Crystal record: Y4CSeS2 (P2/m)

The starting structure is a calculated one from the Alexandria database (agm004815440).

Method
We optimised the atoms and lattice with plane-wave r2SCAN in our DFT code, keeping the symmetry. For comparison we relaxed it with PBEsol (our DFT code) and the machine-learned potential PET-MAD-S 1.6.

Computing times, on virtual CPUs of a shared AMD EPYC server
Method | k-points | One run
r2SCAN (our DFT code) | 6×10×6 | 1.9 min on 1 CPU
PBEsol (our DFT code) | 6×10×6 | 72 s on 1 CPU
MS-PBEl (VASP) | 6×10×6 | not given
LAK (VASP) | 6×10×6 | not given
HISS (our DFT code) | 5×8×5 | 56 s on 4 CPUs
HSE06 (our DFT code) | 5×8×5 | 52 s on 4 CPUs
PET-MAD-S 1.6 | n/a | under 1 s on 1 CPU
One run is the wall time to compute the 8-atom cell from scratch, at fixed geometry with those k-points, plus any analysis of its bands, orbitals and charges, which differs between methods.

The formation energy's elemental references include diamond-cubic C and the S8 molecule. The resistivity is only the part that phonons cause in a perfect, ordered crystal, by the Boltzmann equation with harmonic phonons and no thermal expansion. In tests, half of 74 compounds measured 1.1 to 2 times r2SCAN's value, or 1.2 to 2.1 times PBEsol's, in part from their defects. A quarter measured more, carbides often several times as much, and a few about a third less than was computed. The mean over directions is the inverse of the mean conductivity, and is near a polycrystal's value.

Structure
The crystal is monoclinic (P2/m). Its primitive cell in extended XYZ format, in Å:
8
Lattice="6.7086 0 0.0055 0 3.8413 0 -2.2302 0 6.4764" pbc="T T T"
C 0 0 0
S 3.354 1.921 0.003
S 2.239 0 3.241
Se -1.115 1.921 3.238
Y -0.145 0 5.056
Y 4.623 0 1.426
Y 1.008 1.921 1.395
Y 3.471 1.921 5.087

Stability
At 0 K, r2SCAN finds no imaginary vibration in a supercell of 128 atoms.

Properties
Property | r2SCAN | PBEsol | PET-MAD-S 1.6
Formation energy (eV/atom) | −1.892 | −1.705 | −1.884
Volume per atom (Å³) | 20.87 | 20.12 | 20.94
Resistivity from phonons at 300 K (mean over directions), in μΩ cm | 36.2 | 29.3 | n/a
Bulk modulus (GPa) | n/a | 100 | 85

It has no band gap in r2SCAN, and the states at the Fermi level are mainly Y d. It has none in HISS or HSE06 either.